Computed properties of FeCo3Rh4As8 (Cm)

FeCo3Rh4As8 was modelled from CoRhAs2 (P21/m) by relaxing it anew from a structure of space group Pmn21, then replacing 25% of the Co by Fe in an ordered pattern.

We optimised the atoms and lattice with plane-wave r2SCAN in our DFT code, keeping the symmetry. We then ran the hybrid HSE06 (our DFT code) on the result. For comparison we relaxed it with PBEsol (our DFT code) and the machine-learned potential PET-OMat-S.

Computing times, on virtual CPUs of a shared AMD EPYC server
Method | k-points | One run
r2SCAN (our DFT code) | 6×6×6 | 2.4 min on 4 CPUs
r2SCAN (VASP) | 6×6×6 | not given
PBEsol (our DFT code) | 6×6×6 | 3.5 min on 2 CPUs
r2SCAN (our DFT code, second run) | 6×6×6 | 3.1 min on 2 CPUs
HSE06 (our DFT code) | 6×6×6 | 4.2 min on 16 CPUs
PET-OMat-S | n/a | under 1 s on 1 CPU
One run is the wall time to compute the 16-atom cell from scratch, at fixed geometry with those k-points, plus any analysis of its bands, orbitals and charges, which differs between methods.

The properties listed below are for a state with no moment on Co or Fe. HSE06 tends to make a metal's bands too wide and its moments too large, so a GGA is often nearer to measurement. The density of states is a broadened average over interpolated bands, and can be 20% or more from the value at the Fermi level itself.

The crystal is monoclinic, Cm (No. 8), with a = 10.902 Å, b = 7.102 Å, c = 8.081 Å, β = 132.4°. Its sites are Fe 2a (0.1232, 0, 0.998); Co 2a (0.6228, 0, 0.999), 4b (0.1256, 0.250, 0.498); As 2a (0.0311, 0, 0.611), 2a (0.5311, 0, 0.606), 4b (0.3246, 0.249, 0.106), 2a (0.1124, 0, 0.282), 2a (0.6125, 0, 0.285), 4b (0.4231, 0.251, 0.784); Rh 2a (0.3247, 0, 0.894), 2a (0.8223, 0, 0.895), 4b (0.3207, 0.250, 0.394).

At 0 K, PET-OMat-S finds no imaginary vibration in a supercell of 64 atoms.

Formation energy (eV/atom): r2SCAN gives −0.303, PBEsol gives −0.396, PET-OMat-S gives −0.333
Volume per atom (Å³): r2SCAN gives 14.44, PBEsol gives 14.15, PET-OMat-S gives 14.79
Bulk modulus (GPa): PET-OMat-S gives 149
Density of states within 0.4 eV of E_F (states/eV per atom): r2SCAN gives 0.48, HSE06 gives 0.34, PBEsol gives 0.50

It has no band gap in r2SCAN, and the states at the Fermi level are mainly Co d and Rh d. It has none in HSE06 either.